Crystal record: Sc2VZn (P4/mmm)

Sc2VZn was built from Sc2NbZn (P4/mmm) by replacing Nb by V.

Method
The geometry is from r2SCAN (our DFT code, 500 eV cutoff) under symmetry constraints. Single-point runs followed with the hybrid HSE06 (our DFT code). Values from PBEsol (our DFT code) follow a separate relaxation.

Computing times, on virtual CPUs of a shared AMD EPYC server
Method | k-points | One run
r2SCAN (our DFT code) | 13×13×5 | 29 s on 1 CPU
r2SCAN (VASP) | 13×13×5 | not given
PBEsol (our DFT code) | 13×13×5 | 25 s on 1 CPU
MS1 (VASP) | 13×13×5 | not given
r2SCAN+rVV10 (our DFT code) | 13×13×5 | 18 s on 1 CPU
HSE06 (our DFT code) | 11×11×4 | 30 s on 4 CPUs
HISS (our DFT code) | 11×11×4 | 40 s on 4 CPUs
RPA@r2SCAN (VASP) | n/a | not given
PBEsol+DMFT (w2dynamics) | 16×16×6 | not given
One run is the wall time to compute the 4-atom cell from scratch, at fixed geometry with those k-points, plus any analysis of its bands, orbitals and charges, which differs between methods. The RPA's time for a cell covers about twenty starts of its program, on the primitive cell and several k-meshes, which count as one run. DMFT's k-points and times are for primitive cells, which can have fewer atoms, and one run covers its bands and all the iterations of its loop.

A machine-learned potential finds that this structure, once disturbed, distorts and gains at least 70 meV per atom. The properties listed below are for a state without spin. A further run found that under PBEsol a magnetic state lies lower, so the missing moment comes from the set-up and isn't that functional's prediction. Bulk Sc2VZn was computed without spin, since parallel spins gain little or nothing in it. At its relaxed geometry under PBEsol, an antiparallel start keeps its moments and ends about 15 meV per magnetic atom lower, so the moment, gap and stability given are not the ground state's. HSE06 tends to make a metal's bands too wide and its moments too large, so a GGA is often nearer to measurement. The density of states is a broadened average over interpolated bands, and can be 20% or more from the value at the Fermi level itself.

Structure
data_Sc2VZn
_symmetry_space_group_name_H-M 'P4/mmm'
_symmetry_Int_Tables_number 123
_cell_length_a 3.077
_cell_length_b 3.077
_cell_length_c 7.76
_cell_angle_alpha 90
_cell_angle_beta 90
_cell_angle_gamma 90
loop_
_atom_site_label
_atom_site_fract_x
_atom_site_fract_y
_atom_site_fract_z
Sc1 0 0 0.2516
Zn1 0.5 0.5 0.5
V1 0.5 0.5 0

Stability
At 0 K, PBEsol finds no imaginary vibration at the zone centre. The RPA's numerical error is about 5 meV per atom in a crystal with a clear gap and 15 in one without, or at times three times that, so it doesn't resolve smaller differences. In RPA@r2SCAN (VASP), at the r2SCAN geometry, this crystal's formation energy from the elements is −0.034 eV/atom.

Properties
Property | Method and value
Formation energy (eV/atom) | r2SCAN gives −0.006, PBEsol gives 0.010
Volume per atom (Å³) | r2SCAN gives 18.37, PBEsol gives 17.76
Bulk modulus (GPa) | PBEsol gives 88
Density of states at E_F (states/eV per atom) | r2SCAN gives 1.04, HSE06 gives 0.66, PBEsol gives 1.19
Shear modulus (GPa) | PBEsol gives 42
Debye temperature from elasticity (K) | PBEsol gives 377

It has no band gap in r2SCAN, and the states at the Fermi level are mainly V d and Sc d. It has none in HSE06 or HISS either. The machine-learned potential MACE-MPA-0 has no result, as it relaxes the crystal to another structure. Dynamical mean-field theory (PBEsol+DMFT in w2dynamics; U = 4.9 eV and J = 0.64 eV on V d) describes the paramagnet at 600 K. Such results depend on U and J. The paramagnet is a metal whose quasiparticles are damped, so its mass enhancement is rough. It has a mass enhancement of 2.0 and unscreened d moments of up to 1.7 μB.